Relaxed structures: Hf2ZrCN2

Films of Hf2ZrCN2 with (001) faces were cut to different thicknesses. Each has the bulk's composition, and bare surfaces. Indices refer to the conventional cell of the ordered crystal (I4/mmm). The in-plane lattice was held at the bulk's, and all atoms relaxed.

The (001) surface of Hf2ZrCN2 (I4/mmm), 6.9 Å film, relaxed in PBE (Quantum ESPRESSO):
6
Lattice="3.2447 0 0 0 3.2447 0 0 0 17.7322" pbc="T T F"
N 1.622 1.622 6.481
Hf 0 0 6.677
C 0 0 8.866
Zr 1.622 1.622 8.866
Hf 0 0 11.055
N 1.622 1.622 11.251

The (001) surface of Hf2ZrCN2 (I4/mmm), 13.9 Å film, relaxed in PBE (Quantum ESPRESSO):
12
Lattice="3.2447 0 0 0 3.2447 0 0 0 24.6631" pbc="T T F"
N 1.622 1.622 6.502
Hf 0 0 6.676
C 0 0 8.849
Zr 1.622 1.622 8.895
Hf 0 0 11.137
N 1.622 1.622 11.241
N 0 0 13.422
Hf 1.622 1.622 13.527
Zr 0 0 15.768
C 1.622 1.622 15.814
Hf 1.622 1.622 17.987
N 0 0 18.162

The (001) surface of Hf2ZrCN2 (I4/mmm), 20.8 Å film, relaxed in PBE (Quantum ESPRESSO):
18
Lattice="3.2447 0 0 0 3.2447 0 0 0 31.5941" pbc="T T F"
N 1.622 1.622 6.513
Hf 0 0 6.685
C 0 0 8.851
Zr 1.622 1.622 8.907
Hf 0 0 11.144
N 1.622 1.622 11.245
N 0 0 13.438
Hf 1.622 1.622 13.527
Zr 0 0 15.797
C 1.622 1.622 15.797
Hf 1.622 1.622 18.067
N 0 0 18.156
N 1.622 1.622 20.349
Hf 0 0 20.45
C 0 0 22.743
Zr 1.622 1.622 22.687
Hf 0 0 24.909
N 1.622 1.622 25.081
